Relaxed structures: Co2SbAsSe2

Films of Co2SbAsSe2 with (001) faces were cut to different thicknesses. Each has the bulk's composition, and bare surfaces. The in-plane lattice was held at the bulk's, and all atoms relaxed.

The (001) surface of Co2SbAsSe2 (P21), 5.8 Å film, relaxed in PBEsol (VASP):
12
Lattice="5.8079 0 0 0 5.8113 0 0 0 17.4197" pbc="T T F"
Sb 3.472 1.041 6.651
Se 4.669 3.657 6.773
Se 1.822 4.968 7.474
Co 5.48 5.672 7.511
As 0.563 2.028 7.804
Co 2.707 2.972 8.179
Co 3.204 0.067 9.241
As 5.348 4.934 9.616
Se 4.089 2.062 9.946
Co 0.431 2.767 9.909
Se 1.242 0.751 10.647
Sb 2.439 3.947 10.769

The (001) surface of Co2SbAsSe2 (P21), 11.6 Å film, relaxed in PBEsol (VASP):
24
Lattice="5.8079 0 0 0 5.8113 0 0 0 23.236" pbc="T T F"
Sb 3.787 0.948 6.468
Se 5.036 3.791 6.729
Co 0.036 0.006 7.483
Co 2.946 2.983 7.512
Se 2.192 5.132 7.895
As 0.762 2.202 7.97
Se 3.73 2.048 9.402
As 5.137 4.968 9.478
Co 2.998 5.77 10.056
Co 0.015 2.808 10.154
Se 0.816 0.638 10.848
Sb 2.244 3.574 10.902
Sb 3.77 0.668 12.334
Se 5.198 3.544 12.388
Co 0.191 5.714 13.082
Co 3.016 2.864 13.18
As 0.877 2.062 13.758
Se 2.284 4.954 13.834
Se 3.821 2.226 15.341
As 5.252 5.107 15.266
Co 3.068 0.077 15.724
Co 0.17 2.912 15.753
Se 0.978 0.886 16.507
Sb 2.227 3.854 16.768

The (001) surface of Co2SbAsSe2 (P21), 17.4 Å film, relaxed in PBEsol (VASP):
36
Lattice="5.8079 0 0 0 5.8113 0 0 0 29.0522" pbc="T T F"
Sb 3.791 0.978 6.466
Se 5.038 3.821 6.734
Co 0.038 0.037 7.49
Co 2.948 3.013 7.508
Se 2.194 5.161 7.896
As 0.764 2.231 7.973
Se 3.73 2.08 9.398
As 5.141 4.997 9.483
Co 3 5.797 10.052
Co 0.018 2.836 10.157
Se 0.82 0.671 10.864
Sb 2.242 3.603 10.901
Sb 3.772 0.687 12.314
Se 5.211 3.561 12.401
Co 0.195 5.739 13.099
Co 3.019 2.886 13.152
As 0.873 2.109 13.809
Se 2.296 5.002 13.84
Se 3.821 2.096 15.213
As 5.244 5.015 15.243
Co 3.098 5.792 15.9
Co 0.114 2.833 15.953
Se 0.906 0.656 16.652
Sb 2.345 3.593 16.738
Sb 3.875 0.697 18.152
Se 5.297 3.576 18.188
Co 0.291 5.741 18.895
Co 3.117 2.891 19.001
As 0.976 2.091 19.569
Se 2.387 4.985 19.654
As 5.353 5.137 21.079
Se 3.923 2.255 21.156
Co 3.169 0.107 21.544
Co 0.271 2.943 21.562
Se 1.079 0.916 22.318
Sb 2.326 3.884 22.586
